Relaxed structures: TiMoSeTe3

Sheets with different numbers of (100) layers were taken from layered TiMoSeTe3, stacked as in the bulk. Indices refer to the conventional cell of the ordered crystal (C2/m). Each sheet stands free in vacuum, and its atoms and in-plane lattice relaxed.

TiMoSeTe3 (C2/m), relaxed in rVV10:
{"group": "C2/m", "cell": {"a": 27.012, "b": 3.611, "c": 6.336, "beta": 94.63}, "sites": [["Mo", "4i", 0.1177, 0.5, 0.0541], ["Se", "4i", 0.059, 0.5, 0.3554], ["Te", "4i", 0.0529, 0, 0.852], ["Te", "4i", 0.1837, 0, 0.8955], ["Te", "4i", 0.1899, 0.5, 0.3944], ["Ti", "4i", 0.1178, 0, 0.5153]]}

A sheet of TiMoSeTe3 (C2/m), 1 layer, relaxed in r2SCAN+rVV10:
6
Lattice="6.2324 0 0 0 3.5024 0 0 0 16.6875" pbc="T T F"
Te 5.204 0 6.486
Se 2.087 1.751 6.675
Ti 2.964 0 8.228
Mo 0.078 1.751 8.267
Te 5.183 0 10.01
Te 2.047 1.751 10.194

A sheet of TiMoSeTe3 (C2/m), 1 layer, relaxed in rVV10:
6
Lattice="6.3108 0 0 0 3.5429 0 0 0 16.6875" pbc="T T F"
Te 5.268 0 6.451
Se 2.119 1.771 6.649
Ti 3.008 0 8.221
Mo 0.076 1.771 8.27
Te 5.238 0 10.044
Te 2.075 1.771 10.226

A sheet of TiMoSeTe3 (C2/m), 2 layers, relaxed in r2SCAN+rVV10:
12
Lattice="6.2216 0 0 0 3.5258 0 0 0 23.6075" pbc="T T F"
Te 5.195 0 6.446
Se 2.072 1.763 6.629
Ti 2.953 0 8.179
Mo 0.064 1.763 8.227
Te 5.169 0 9.969
Te 2.041 1.763 10.125
Te 3.108 0 13.482
Te 6.202 1.763 13.638
Mo 5.086 0 15.38
Ti 2.197 1.763 15.428
Se 3.078 0 16.979
Te 6.177 1.763 17.161

A sheet of TiMoSeTe3 (C2/m), 2 layers, relaxed in rVV10:
12
Lattice="6.3047 0 0 0 3.5689 0 0 0 23.6075" pbc="T T F"
Te 5.264 0 6.398
Se 2.106 1.784 6.589
Ti 3 0 8.156
Mo 0.063 1.784 8.217
Te 5.23 0 9.989
Te 2.071 1.784 10.14
Te 3.148 0 13.467
Te 6.293 1.784 13.619
Mo 5.156 0 15.39
Ti 2.219 1.784 15.451
Se 3.113 0 17.019
Te 6.259 1.784 17.21
